Relaxed structures: C2H2N2S2

Hydrostatic pressure was applied to C2H2N2S2. The atoms and the lattice relaxed at each pressure.

C2H2N2S2 (Pbca), relaxed in r2SCAN+D3(BJ) (our DFT code):
{"group": "Pbca", "cell": {"a": 8.036, "b": 13.039, "c": 8.579}, "sites": [["C", "8c", 0.0712, 0.1841, 0.8135], ["C", "8c", 0.2166, 0.0201, 0.8117], ["H", "8c", 0.0596, 0.1673, 0.0571], ["H", "8c", 0.2169, 0.05, 0.2861], ["N", "8c", 0.0999, 0.1381, 0.951], ["N", "8c", 0.1808, 0.0475, 0.9527], ["S", "8c", 0.0246, 0.7031, 0.2087], ["S", "8c", 0.1507, 0.1041, 0.669]]}

C2H2N2S2 (Pbca), relaxed in rVV10 (our DFT code):
{"group": "Pbca", "cell": {"a": 7.964, "b": 13.063, "c": 8.608}, "sites": [["C", "8c", 0.0728, 0.1844, 0.8149], ["C", "8c", 0.2185, 0.0186, 0.8092], ["H", "8c", 0.0602, 0.165, 0.0592], ["H", "8c", 0.2148, 0.0519, 0.282], ["N", "8c", 0.1009, 0.1365, 0.9519], ["N", "8c", 0.1823, 0.0446, 0.9515], ["S", "8c", 0.0229, 0.7012, 0.2046], ["S", "8c", 0.1527, 0.1049, 0.6673]]}

C2H2N2S2 (Pbca), relaxed in r2SCAN+D3(BJ)-ATM (our DFT code):
{"group": "Pbca", "cell": {"a": 8.085, "b": 13.063, "c": 8.602}, "sites": [["C", "8c", 0.0714, 0.184, 0.8135], ["C", "8c", 0.2162, 0.0203, 0.8123], ["H", "8c", 0.0597, 0.1675, 0.0564], ["H", "8c", 0.2176, 0.0497, 0.2869], ["N", "8c", 0.0998, 0.1381, 0.9507], ["N", "8c", 0.1804, 0.0478, 0.9527], ["S", "8c", 0.0239, 0.7036, 0.2093], ["S", "8c", 0.1507, 0.1039, 0.6697]]}

C2H2N2S2 (Pbca), relaxed in HSE06+D3(BJ) (our DFT code):
{"group": "Pbca", "cell": {"a": 8.02, "b": 13.051, "c": 8.586}, "sites": [["C", "8c", 0.0764, 0.184, 0.8147], ["C", "8c", 0.2176, 0.0199, 0.8117], ["H", "8c", 0.0644, 0.1671, 0.0568], ["H", "8c", 0.2179, 0.0509, 0.2858], ["N", "8c", 0.1037, 0.1377, 0.9509], ["N", "8c", 0.1823, 0.0471, 0.9519], ["S", "8c", 0.0176, 0.7027, 0.2079], ["S", "8c", 0.1539, 0.1046, 0.6705]]}

C2H2N2S2 (Pbca), relaxed in LDA (CP2K):
{"group": "Pbca", "cell": {"a": 7.759, "b": 12.631, "c": 8.361}, "sites": [["C", "8c", 0.075, 0.1858, 0.8142], ["C", "8c", 0.2263, 0.018, 0.8108], ["H", "8c", 0.0537, 0.1666, 0.0673], ["H", "8c", 0.202, 0.0547, 0.2842], ["N", "8c", 0.1005, 0.1374, 0.955], ["N", "8c", 0.185, 0.0447, 0.9555], ["S", "8c", 0.0254, 0.6979, 0.2071], ["S", "8c", 0.161, 0.1056, 0.6658]]}

C2H2N2S2 (Pbca), at 1.5 GPa, relaxed in r2SCAN+D3(BJ) (our DFT code):
{"group": "Pbca", "cell": {"a": 7.686, "b": 12.781, "c": 8.356}, "sites": [["C", "8c", 0.0643, 0.1845, 0.8139], ["C", "8c", 0.2192, 0.0189, 0.8079], ["H", "8c", 0.0526, 0.1655, 0.0635], ["H", "8c", 0.2092, 0.0516, 0.2803], ["N", "8c", 0.0961, 0.1371, 0.9538], ["N", "8c", 0.1825, 0.0455, 0.9533], ["S", "8c", 0.0373, 0.7006, 0.2045], ["S", "8c", 0.1463, 0.1046, 0.6634]]}

C2H2N2S2 (Pbca), at 1.5 GPa, relaxed in rVV10 (our DFT code):
{"group": "Pbca", "cell": {"a": 7.628, "b": 12.855, "c": 8.416}, "sites": [["C", "8c", 0.067, 0.1849, 0.8167], ["C", "8c", 0.2204, 0.0176, 0.8073], ["H", "8c", 0.0549, 0.1639, 0.0661], ["H", "8c", 0.2087, 0.0534, 0.2786], ["N", "8c", 0.0982, 0.136, 0.9558], ["N", "8c", 0.1842, 0.0431, 0.9535], ["S", "8c", 0.0336, 0.6989, 0.1993], ["S", "8c", 0.1482, 0.1051, 0.6639]]}

C2H2N2S2 (Pbca), at 1.5 GPa, relaxed in r2SCAN+D3(BJ)-ATM (our DFT code):
{"group": "Pbca", "cell": {"a": 7.727, "b": 12.787, "c": 8.369}, "sites": [["C", "8c", 0.0642, 0.1846, 0.8127], ["C", "8c", 0.2194, 0.0194, 0.8069], ["H", "8c", 0.0522, 0.1655, 0.0619], ["H", "8c", 0.2089, 0.051, 0.2794], ["N", "8c", 0.0957, 0.1371, 0.9524], ["N", "8c", 0.1822, 0.0457, 0.952], ["S", "8c", 0.0373, 0.7008, 0.2059], ["S", "8c", 0.1467, 0.1048, 0.6626]]}

C2H2N2S2 (Pbca), at 1.5 GPa, relaxed in HSE06+D3(BJ) (our DFT code):
{"group": "Pbca", "cell": {"a": 7.64, "b": 12.794, "c": 8.369}, "sites": [["C", "8c", 0.0698, 0.1846, 0.8141], ["C", "8c", 0.2205, 0.0186, 0.8066], ["H", "8c", 0.058, 0.1653, 0.0619], ["H", "8c", 0.2099, 0.0526, 0.2787], ["N", "8c", 0.1005, 0.1368, 0.9525], ["N", "8c", 0.1845, 0.045, 0.9512], ["S", "8c", 0.0306, 0.7002, 0.2045], ["S", "8c", 0.1499, 0.1052, 0.664]]}

C2H2N2S2 (Pbca), at 1.5 GPa, relaxed in LDA (CP2K):
{"group": "Pbca", "cell": {"a": 7.457, "b": 12.465, "c": 8.216}, "sites": [["C", "8c", 0.0686, 0.1859, 0.818], ["C", "8c", 0.2271, 0.0169, 0.8114], ["H", "8c", 0.0478, 0.1655, 0.0752], ["H", "8c", 0.1972, 0.0563, 0.2838], ["N", "8c", 0.0973, 0.1368, 0.9604], ["N", "8c", 0.1859, 0.0433, 0.9593], ["S", "8c", 0.0361, 0.6961, 0.2001], ["S", "8c", 0.1554, 0.1053, 0.6652]]}

C2H2N2S2 (Pbca), at 3 GPa, relaxed in r2SCAN+D3(BJ) (our DFT code):
{"group": "Pbca", "cell": {"a": 7.551, "b": 12.522, "c": 8.097}, "sites": [["C", "8c", 0.0512, 0.1839, 0.749], ["C", "8c", 0.2254, 0.022, 0.7356], ["H", "8c", 0.0374, 0.1596, 0.0053], ["H", "8c", 0.1936, 0.0461, 0.2043], ["N", "8c", 0.0861, 0.1337, 0.8914], ["N", "8c", 0.1835, 0.0438, 0.8866], ["S", "8c", 0.0614, 0.702, 0.2647], ["S", "8c", 0.1437, 0.1091, 0.5905]]}

C2H2N2S2 (Pbca), at 3 GPa, relaxed in rVV10 (our DFT code):
{"group": "Pbca", "cell": {"a": 7.447, "b": 12.688, "c": 8.282}, "sites": [["C", "8c", 0.063, 0.1855, 0.8156], ["C", "8c", 0.2227, 0.0174, 0.8042], ["H", "8c", 0.0496, 0.163, 0.0686], ["H", "8c", 0.2025, 0.0536, 0.2747], ["N", "8c", 0.0955, 0.1357, 0.9562], ["N", "8c", 0.1853, 0.0424, 0.9529], ["S", "8c", 0.0413, 0.6972, 0.1981], ["S", "8c", 0.1463, 0.1057, 0.6593]]}

C2H2N2S2 (Pbca), at 3 GPa, relaxed in r2SCAN+D3(BJ)-ATM (our DFT code):
{"group": "Pbca", "cell": {"a": 7.576, "b": 12.543, "c": 8.108}, "sites": [["C", "8c", 0.0509, 0.1836, 0.7489], ["C", "8c", 0.2247, 0.0219, 0.7359], ["H", "8c", 0.0369, 0.1594, 0.0048], ["H", "8c", 0.1946, 0.0461, 0.2046], ["N", "8c", 0.0853, 0.1334, 0.8912], ["N", "8c", 0.1825, 0.0437, 0.8866], ["S", "8c", 0.0614, 0.7025, 0.2652], ["S", "8c", 0.1437, 0.1089, 0.5908]]}

C2H2N2S2 (Pbca), at 3 GPa, relaxed in HSE06+D3(BJ) (our DFT code):
{"group": "Pbca", "cell": {"a": 7.51, "b": 12.526, "c": 8.101}, "sites": [["C", "8c", 0.0551, 0.1832, 0.748], ["C", "8c", 0.2251, 0.0205, 0.7342], ["H", "8c", 0.0417, 0.1595, 0.0029], ["H", "8c", 0.196, 0.0486, 0.2029], ["N", "8c", 0.0891, 0.1331, 0.8894], ["N", "8c", 0.1841, 0.0428, 0.8844], ["S", "8c", 0.0564, 0.7022, 0.2664], ["S", "8c", 0.1456, 0.1084, 0.5902]]}

C2H2N2S2 (Pbca), at 3 GPa, relaxed in LDA (CP2K):
{"group": "Pbca", "cell": {"a": 7.37, "b": 12.223, "c": 7.984}, "sites": [["C", "8c", 0.0563, 0.1846, 0.7469], ["C", "8c", 0.2325, 0.0192, 0.7337], ["H", "8c", 0.0358, 0.1604, 0.0105], ["H", "8c", 0.1827, 0.0514, 0.2029], ["N", "8c", 0.0899, 0.1337, 0.892], ["N", "8c", 0.1888, 0.0418, 0.8869], ["S", "8c", 0.0589, 0.6983, 0.2668], ["S", "8c", 0.1504, 0.108, 0.5865]]}

C2H2N2S2 (Pbca), at 4.5 GPa, relaxed in r2SCAN+D3(BJ) (our DFT code):
{"group": "Pbca", "cell": {"a": 7.403, "b": 12.412, "c": 7.976}, "sites": [["C", "8c", 0.0464, 0.1836, 0.7505], ["C", "8c", 0.2256, 0.0215, 0.7347], ["H", "8c", 0.0331, 0.1584, 0.0104], ["H", "8c", 0.1902, 0.0463, 0.2023], ["N", "8c", 0.0832, 0.1328, 0.8944], ["N", "8c", 0.1834, 0.0426, 0.8882], ["S", "8c", 0.0689, 0.7015, 0.261], ["S", "8c", 0.1401, 0.1091, 0.5885]]}

C2H2N2S2 (Pbca), at 4.5 GPa, relaxed in rVV10 (our DFT code):
{"group": "Pbca", "cell": {"a": 7.34, "b": 12.555, "c": 8.062}, "sites": [["C", "8c", 0.0502, 0.1835, 0.745], ["C", "8c", 0.2245, 0.0191, 0.7262], ["H", "8c", 0.0388, 0.1577, 0.0041], ["H", "8c", 0.1938, 0.0497, 0.1928], ["N", "8c", 0.0874, 0.1321, 0.888], ["N", "8c", 0.1849, 0.0402, 0.8801], ["S", "8c", 0.0629, 0.7005, 0.2649], ["S", "8c", 0.1406, 0.1084, 0.5815]]}

C2H2N2S2 (Pbca), at 4.5 GPa, relaxed in r2SCAN+D3(BJ)-ATM (our DFT code):
{"group": "Pbca", "cell": {"a": 7.422, "b": 12.422, "c": 7.992}, "sites": [["C", "8c", 0.0466, 0.1836, 0.7503], ["C", "8c", 0.2256, 0.0216, 0.735], ["H", "8c", 0.0332, 0.1585, 0.0098], ["H", "8c", 0.1905, 0.0462, 0.2028], ["N", "8c", 0.0831, 0.1328, 0.8941], ["N", "8c", 0.1833, 0.0428, 0.8882], ["S", "8c", 0.0684, 0.7017, 0.2616], ["S", "8c", 0.1404, 0.109, 0.5889]]}

C2H2N2S2 (Pbca), at 4.5 GPa, relaxed in HSE06+D3(BJ) (our DFT code):
{"group": "Pbca", "cell": {"a": 7.349, "b": 12.43, "c": 7.97}, "sites": [["C", "8c", 0.0501, 0.1831, 0.7498], ["C", "8c", 0.225, 0.0202, 0.7332], ["H", "8c", 0.0375, 0.1585, 0.0084], ["H", "8c", 0.1929, 0.0486, 0.2008], ["N", "8c", 0.0863, 0.1324, 0.8928], ["N", "8c", 0.184, 0.0419, 0.8862], ["S", "8c", 0.0646, 0.7018, 0.2618], ["S", "8c", 0.1414, 0.1086, 0.5882]]}

C2H2N2S2 (Pbca), at 4.5 GPa, relaxed in LDA (CP2K):
{"group": "Pbca", "cell": {"a": 7.245, "b": 12.105, "c": 7.885}, "sites": [["C", "8c", 0.0523, 0.1848, 0.7489], ["C", "8c", 0.234, 0.0194, 0.7333], ["H", "8c", 0.0322, 0.1595, 0.0155], ["H", "8c", 0.1777, 0.0508, 0.2018], ["N", "8c", 0.0883, 0.1334, 0.8953], ["N", "8c", 0.1903, 0.0414, 0.8888], ["S", "8c", 0.0662, 0.6975, 0.2626], ["S", "8c", 0.1471, 0.1083, 0.5853]]}
